Computed properties of CrMo2Mn6Si3 (C2/m)

CrMo2Mn6Si3 was modelled from WMn2Si (P4/mmm) by replacing 66.7% of the W by Mo in an ordered pattern, then replacing W by Cr.

How was it computed?
We optimised the atoms and lattice with plane-wave r2SCAN in our DFT code, keeping the symmetry. For comparison we relaxed it with the hybrid HSE06 (our DFT code) and PBEsol (our DFT code).

Computing times, on virtual CPUs of a shared AMD EPYC server
Method | k-points | One run
r2SCAN (our DFT code) | 7×7×6 | 2.4 min on 1 CPU
r2SCAN (VASP) | 7×7×6 | not given
PBEsol (our DFT code) | 7×7×6 | 91 s on 1 CPU
r2SCAN (our DFT code, second run) | 7×7×6 | 1.8 min on 1 CPU
rMS-RPBEl (VASP) | 7×7×6 | not given
HSE06 (our DFT code) | 7×7×6 | 1.7 min on 8 CPUs
HISS (our DFT code) | 7×7×6 | 1.9 min on 8 CPUs
One run is the wall time to compute the 12-atom cell from scratch, at fixed geometry with those k-points, plus any analysis of its bands, orbitals and charges, which differs between methods.

The properties listed below are for a state with no moment on Cr or Mn. The formation energy's elemental references include antiferromagnetic fcc Mn. HSE06 tends to make a metal's bands too wide and its moments too large, so a GGA is often nearer to measurement. The density of states is a broadened average over interpolated bands, and can be 20% or more from the value at the Fermi level itself.

What does the calculation predict?
Formation energy (eV/atom): r2SCAN gives −0.053, HSE06 gives 0.634, PBEsol gives −0.316
Volume per atom (Å³): r2SCAN gives 11.49, HSE06 gives 11.34, PBEsol gives 11.38
Density of states within 0.4 eV of E_F (states/eV per atom): r2SCAN gives 0.61, HSE06 gives 0.22, PBEsol gives 0.75
Highest phonon at Γ (cm⁻¹): PBEsol gives 382

It has no band gap in r2SCAN, and the states at the Fermi level are mainly Mn d. It has none in HSE06 or HISS either.

What is known of its stability?
At 0 K, PBEsol finds no imaginary vibration at the zone centre, though the machine-learned potential SevenNet-l3i5 finds it unstable, with imaginary vibration in a supercell of 48 atoms (down to 25i cm⁻¹).

Where are the atoms?
data_CrMo2Mn6Si3
_symmetry_space_group_name_H-M 'C2/m'
_symmetry_Int_Tables_number 12
_cell_length_a 8.094
_cell_length_b 5.628
_cell_length_c 6.326
_cell_angle_alpha 90
_cell_angle_beta 106.86
_cell_angle_gamma 90
loop_
_atom_site_label
_atom_site_fract_x
_atom_site_fract_y
_atom_site_fract_z
Si1 0.167 0 0.6691
Si2 0 0.5 0
Mn1 0.0802 0.2471 0.3277
Mn2 0.25 0.25 0
Mo1 0.3305 0 0.3321
Cr1 0 0 0